Relaxed structures: Fe4O5

In Fe4O5, every Fe atom was replaced by Al or Ni. Each began in the structure of Fe4O5, and the atoms and the lattice relaxed within its symmetry.

Al4O5 (Cmcm), unstable to distortion according to a learned potential, relaxed in PBEsol (VASP):
{"group": "Cmcm", "cell": {"a": 3.008, "b": 10.246, "c": 12.04}, "sites": [["Al", "4a", 0, 0, 0], ["Al", "4c", 0, 0.4212, 0.25], ["Al", "8f", 0, 0.3461, 0.6451], ["O", "4c", 0, 0.1875, 0.75], ["O", "8f", 0, 0.1662, 0.0692], ["O", "8f", 0, 0.4634, 0.0992]]}

Al4O5 (Cmcm), held on the lattice of Fe4O5, relaxed in PBEsol (VASP):
{"group": "Cmcm", "cell": {"a": 2.805, "b": 9.553, "c": 12.472}, "sites": [["Al", "4a", 0, 0, 0], ["Al", "4c", 0, 0.4977, 0.25], ["Al", "8f", 0, 0.2363, 0.6197], ["O", "4c", 0, 0.1486, 0.75], ["O", "8f", 0, 0.1685, 0.0674], ["O", "8f", 0, 0.4274, 0.0924]]}
